Relaxed structures: CaRuPd2Ga4

In CaRuPd2Ga4, one Ca atom in 4 was replaced by Sr or Hf. All runs used one cell of 32 atoms, in which the atoms and the lattice relaxed.

CaRuPd2Ga4 (R-3m), relaxed in r2SCAN:
{"group": "R-3m", "cell": {"a": 4.216, "c": 27.05}, "sites": [["Ca", "3a", 0, 0, 0], ["Ga", "6c", 0, 0, 0.1347], ["Ga", "6c", 0, 0, 0.4037], ["Pd", "6c", 0, 0, 0.2343], ["Ru", "3b", 0, 0, 0.5]]}

CaRuPd2Ga4 (R-3m), relaxed in PBEsol:
{"group": "R-3m", "cell": {"a": 4.205, "c": 26.552}, "sites": [["Ca", "3a", 0, 0, 0], ["Ga", "6c", 0, 0, 0.134], ["Ga", "6c", 0, 0, 0.4021], ["Pd", "6c", 0, 0, 0.2349], ["Ru", "3b", 0, 0, 0.5]]}

CaRuPd2Ga4 (R-3m), relaxed in HSE06:
{"group": "R-3m", "cell": {"a": 4.222, "c": 27.196}, "sites": [["Ca", "3a", 0, 0, 0], ["Ga", "6c", 0, 0, 0.1351], ["Ga", "6c", 0, 0, 0.4043], ["Pd", "6c", 0, 0, 0.2335], ["Ru", "3b", 0, 0, 0.5]]}

CaRuPd2Ga4 (R-3m), relaxed in HSEsol:
{"group": "R-3m", "cell": {"a": 4.182, "c": 26.866}, "sites": [["Ca", "3a", 0, 0, 0], ["Ga", "6c", 0, 0, 0.1348], ["Ga", "6c", 0, 0, 0.404], ["Pd", "6c", 0, 0, 0.2335], ["Ru", "3b", 0, 0, 0.5]]}

Sr substituting for Ca in CaRuPd2Ga4 (R-3m), 1 in 4, relaxed in r2SCAN:
{"group": "R-3m", "cell": {"a": 8.442, "c": 27.364}, "sites": [["Ca", "9e", 0, 0.5, 0], ["Ga", "6c", 0, 0, 0.1345], ["Ga", "6c", 0, 0, 0.4044], ["Ga", "18h", 0.0008, 0.5004, 0.1352], ["Ga", "18h", 0.0042, 0.5021, 0.4051], ["Pd", "6c", 0, 0, 0.2323], ["Pd", "18h", 0.0002, 0.5001, 0.2337], ["Ru", "3b", 0, 0, 0.5], ["Ru", "9d", 0, 0.5, 0.5], ["Sr", "3a", 0, 0, 0]]}

Sr substituting for Ca in CaRuPd2Ga4 (R-3m), 1 in 4, relaxed in PBEsol:
{"group": "R-3m", "cell": {"a": 8.417, "c": 26.899}, "sites": [["Ca", "9e", 0, 0.5, 0], ["Ga", "6c", 0, 0, 0.1338], ["Ga", "6c", 0, 0, 0.4029], ["Ga", "18h", 0.0008, 0.5004, 0.1344], ["Ga", "18h", 0.0041, 0.502, 0.4037], ["Pd", "6c", 0, 0, 0.2329], ["Pd", "18h", 0.0002, 0.5001, 0.2341], ["Ru", "3b", 0, 0, 0.5], ["Ru", "9d", 0, 0.5, 0.5], ["Sr", "3a", 0, 0, 0]]}

Sr substituting for Ca in CaRuPd2Ga4 (R-3m), 1 in 4, relaxed in HSE06:
{"group": "R-3m", "cell": {"a": 8.453, "c": 27.509}, "sites": [["Ca", "9e", 0, 0.5, 0], ["Ga", "6c", 0, 0, 0.1349], ["Ga", "6c", 0, 0, 0.4051], ["Ga", "18h", 0.0007, 0.5003, 0.1356], ["Ga", "18h", 0.004, 0.502, 0.4057], ["Pd", "6c", 0, 0, 0.2315], ["Pd", "18h", 0.0001, 0.5001, 0.2329], ["Ru", "3b", 0, 0, 0.5], ["Ru", "9d", 0, 0.5, 0.5], ["Sr", "3a", 0, 0, 0]]}

Sr substituting for Ca in CaRuPd2Ga4 (R-3m), 1 in 4, relaxed in HSEsol:
{"group": "R-3m", "cell": {"a": 8.373, "c": 27.176}, "sites": [["Ca", "9e", 0, 0.5, 0], ["Ga", "6c", 0, 0, 0.1346], ["Ga", "6c", 0, 0, 0.4048], ["Ga", "18h", 0.0007, 0.5003, 0.1352], ["Ga", "18h", 0.0039, 0.5019, 0.4054], ["Pd", "6c", 0, 0, 0.2317], ["Pd", "18h", 0.0001, 0.5001, 0.2329], ["Ru", "3b", 0, 0, 0.5], ["Ru", "9d", 0, 0.5, 0.5], ["Sr", "3a", 0, 0, 0]]}

Hf substituting for Ca in CaRuPd2Ga4 (R-3m), 1 in 4, relaxed in r2SCAN:
{"group": "R-3m", "cell": {"a": 8.428, "c": 26.053}, "sites": [["Ca", "9e", 0, 0.5, 0], ["Ga", "6c", 0, 0, 0.1349], ["Ga", "6c", 0, 0, 0.4014], ["Ga", "18h", 0.0033, 0.5016, 0.8667], ["Ga", "18h", 0.0143, 0.5071, 0.6009], ["Hf", "3a", 0, 0, 0], ["Pd", "6c", 0, 0, 0.24], ["Pd", "18h", 0.0021, 0.501, 0.236], ["Ru", "3b", 0, 0, 0.5], ["Ru", "9d", 0, 0.5, 0.5]]}

Hf substituting for Ca in CaRuPd2Ga4 (R-3m), 1 in 4, relaxed in PBEsol:
{"group": "R-3m", "cell": {"a": 8.417, "c": 25.496}, "sites": [["Ca", "9e", 0, 0.5, 0], ["Ga", "6c", 0, 0, 0.1337], ["Ga", "6c", 0, 0, 0.3994], ["Ga", "18h", 0.0032, 0.5016, 0.8674], ["Ga", "18h", 0.0128, 0.5064, 0.6026], ["Hf", "3a", 0, 0, 0], ["Pd", "6c", 0, 0, 0.2405], ["Pd", "18h", 0.0019, 0.501, 0.2369], ["Ru", "3b", 0, 0, 0.5], ["Ru", "9d", 0, 0.5, 0.5]]}

Hf substituting for Ca in CaRuPd2Ga4 (R-3m), 1 in 4, relaxed in HSE06:
{"group": "R-3m", "cell": {"a": 8.449, "c": 26.04}, "sites": [["Ca", "9e", 0, 0.5, 0], ["Ga", "6c", 0, 0, 0.1355], ["Ga", "6c", 0, 0, 0.4019], ["Ga", "18h", 0.0036, 0.5018, 0.8664], ["Ga", "18h", 0.0147, 0.5074, 0.6005], ["Hf", "3a", 0, 0, 0], ["Pd", "6c", 0, 0, 0.2396], ["Pd", "18h", 0.0024, 0.5012, 0.2357], ["Ru", "3b", 0, 0, 0.5], ["Ru", "9d", 0, 0.5, 0.5]]}

Hf substituting for Ca in CaRuPd2Ga4 (R-3m), 1 in 4, relaxed in HSEsol:
{"group": "R-3m", "cell": {"a": 8.372, "c": 25.702}, "sites": [["Ca", "9e", 0, 0.5, 0], ["Ga", "6c", 0, 0, 0.135], ["Ga", "6c", 0, 0, 0.4014], ["Ga", "18h", 0.0035, 0.5017, 0.8667], ["Ga", "18h", 0.014, 0.507, 0.6009], ["Hf", "3a", 0, 0, 0], ["Pd", "6c", 0, 0, 0.2395], ["Pd", "18h", 0.0023, 0.5011, 0.2358], ["Ru", "3b", 0, 0, 0.5], ["Ru", "9d", 0, 0.5, 0.5]]}
